Cd3Be2Te5 (Imm2)

This crystal was derived from Cd3Hg2Se5 (Imm2; itself made from CdSe by substitution) by replacing Hg by Be, then replacing Se by Te.

How was it computed?
Structure relaxed by r2SCAN in the program VASP. Also run on that structure: the hybrid HSE06 (VASP). Relaxed separately: PBEsol (VASP) and the machine-learned potential PET-OMat-S.

Computing times, on virtual CPUs of a shared Intel Xeon server
Method | k-points | One run
r2SCAN (VASP) | 6×6×6 | not given
PBEsol (VASP) | 6×6×6 | not given
GLLB-SC (GPAW) | 6×6×6 | 6.7 min on 2 CPUs
TASK (GPAW) | 6×6×6 | 12 min on 6 CPUs
HSE06 (VASP) | 3×3×3 | not given
DD-r2SCANH (VASP) | 3×3×3 | not given
PET-OMat-S | n/a | under 1 s on 1 CPU
One run is the wall time to compute the 10-atom cell from scratch, at fixed geometry with those k-points, plus any analysis of its bands, orbitals and charges, which differs between methods. One run of DD-r2SCANH (VASP) leaves out the run for its permittivity.

Spin-orbit coupling is left out of the properties listed below, though the crystal holds Te.

Where are the atoms?
The crystal is orthorhombic (Imm2). Its primitive cell in extended XYZ format, in Å:
10
Lattice="-4.3261 0 0 0 0 -6.3095 2.1631 -10.8679 -3.1547" pbc="T T T"
Te -2.163 -2.159 -1.315
Te 0 -4.084 -4.908
Te -2.163 -6.784 -8.062
Te 0 -8.709 -4.469
Te 0 0 -4.969
Cd -2.163 -4.319 -3.128
Cd 0 -6.549 -6.283
Cd -2.163 0 -3.149
Be 0 -2.073 -6.308
Be -2.163 -8.795 -3.153

Be has 4 Te at 2.45 to 2.53 Å; Cd has 4 Te at 2.81 to 2.83 Å.

What does the calculation predict?
Property | r2SCAN | HSE06 | PBEsol | PET-OMat-S
Band gap (eV) | 1.83 | 2.20 | 1.35 | n/a
Formation energy (eV/atom) | −0.485 | n/a | −0.330 | −0.391
Volume per atom (Å³) | 29.66 | n/a | 28.80 | 30.21
Mean static permittivity | n/a | n/a | 11.0 | n/a
Bulk modulus (GPa) | 47 | n/a | 48 | 42
Harmonic-mean electron mass (m_e) | 0.145 | n/a | 0.120 | n/a
Harmonic-mean hole mass (m_e) | 0.29 | n/a | 0.24 | n/a

In r2SCAN the gap is direct; the valence edge is mainly Te p; the conduction edge is mainly Te s and Cd s.

What is known of its stability?
At 0 K, PBEsol finds no imaginary vibration at the zone centre.